Computed properties of C6F4S4 (P21/c)

C6F4S4 was derived from C6H4S4 (P21/c) by replacing H by F.

Structure relaxed by r2SCAN+D3(BJ) in our DFT code. Also run on that structure: G0W0@r2SCAN (VASP). Relaxed separately: rVV10 (our DFT code).

Computing times, on virtual CPUs of a shared AMD EPYC server
Method | k-points | One run
r2SCAN+D3(BJ) (our DFT code) | 3×6×2 | 98 s on 1 CPU
rVV10 (our DFT code) | 3×6×2 | 63 s on 1 CPU
DD-r2SCANH (our DFT code) | 2×3×1 | 86 s on 2 CPUs
HSE06+D3(BJ) (our DFT code) | 2×5×2 | 2.5 min on 2 CPUs
G0W0@r2SCAN (VASP) | 2×3×1 | not given
evGW@r2SCAN (VASP) | 1×3×1 | not given
One run is the wall time to compute the 28-atom cell from scratch, at fixed geometry with those k-points, plus any analysis of its bands, orbitals and charges, which differs between methods. One run of DD-r2SCANH (our DFT code) leaves out the run for its permittivity. Semilocal runs correct the energies, forces and stresses of HSE06+D3(BJ) (our DFT code) for a coarse k-mesh, and a single run's time leaves them out.

The G0W0@r2SCAN gap is rough, as its basis and k-mesh aren't fully converged. The formation energy's elemental references include diamond-cubic C and the S8 molecule.

Monoclinic, P21/c (No. 14), with a = 8.138 Å, b = 3.840 Å, c = 14.009 Å, β = 99.9°
F 4e (0.505, 0.034, 0.3816), 4e (0.704, 0.010, 0.2361)
C 4e (0.341, 0.657, 0.1076), 4e (0.246, 0.645, 0.1764), 4e (0.064, 0.927, 0.0309)
S 4e (0.743, 0.160, 0.0043), 4e (0.043, 0.809, 0.1497)

At 0 K, r2SCAN+D3(BJ) finds no imaginary vibration at the zone centre.

Band gap (eV): r2SCAN+D3(BJ) gives 0.98, G0W0@r2SCAN gives 2.98, rVV10 gives 0.78
Formation energy (eV/atom): r2SCAN+D3(BJ) gives −0.322, rVV10 gives −0.321
Volume per atom (Å³): r2SCAN+D3(BJ) gives 15.40, rVV10 gives 15.30
Harmonic-mean electron mass (m_e): r2SCAN+D3(BJ) gives 1.318, rVV10 gives 1.347
Harmonic-mean hole mass (m_e): r2SCAN+D3(BJ) gives 1.93, rVV10 gives 1.88

In r2SCAN+D3(BJ) the gap is direct; the valence edge is mainly S p and C p; the conduction edge is mainly S p, C p and C s. evGW@r2SCAN tends to overestimate gaps. The self-consistent evGW@r2SCAN in the program VASP gives a band gap of 3.56 eV.